Computed properties of Si3NbC4 (Cmmm)

Si3NbC4 was derived from Ta3NbC4 (Cmmm; itself made from TaC by substitution) by replacing Ta by Si.

The geometry is from r2SCAN (VASP, 520 eV cutoff) under symmetry constraints. Values from the machine-learned potential PET-OMat-S follow a separate relaxation.

Computing times, on virtual CPUs of a shared server
Method | k-points | One run
r2SCAN (VASP) | 9×9×15 | not given
r2SCAN (GPAW) | 9×9×15 | 3.8 min on 8 CPUs
r2SCAN+rVV10 (VASP) | 9×9×15 | not given
PET-OMat-S | n/a | under 1 s on 1 CPU
One run is the wall time to compute the 8-atom cell from scratch, at fixed geometry with those k-points, plus any analysis of its bands, orbitals and charges, which differs between methods.

A machine-learned potential finds that this structure, once disturbed, distorts and gains at least 135 meV per atom. The density of states is a broadened average over interpolated bands, and can be 20% or more from the value at the Fermi level itself. The formation energy's elemental references include diamond-cubic C.

The crystal is orthorhombic (Cmmm). Its primitive cell in fractional coordinates:
a, b, c = 5.133, 5.133, 2.955 Å; α, β, γ = 90°, 90°, 108.85°
C 0.7366 0.2634 0
C 0.2692 0.2692 0.5
C 0.7308 0.7308 0.5
C 0.2634 0.7366 0
Nb 0 0 0
Si 0.5 0 0.5
Si 0 0.5 0.5
Si 0.5 0.5 0

At 0 K, PET-OMat-S finds it unstable, with imaginary vibration at the zone centre (down to 105i cm⁻¹). In r2SCAN it is unstable against its elements.

Formation energy (eV/atom): r2SCAN gives 0.397, PET-OMat-S gives 0.457
Volume per atom (Å³): r2SCAN gives 9.21, PET-OMat-S gives 9.36
Bulk modulus (GPa): PET-OMat-S gives 222
Density of states at E_F (states/eV per atom): r2SCAN gives 0.19

It has no band gap in r2SCAN.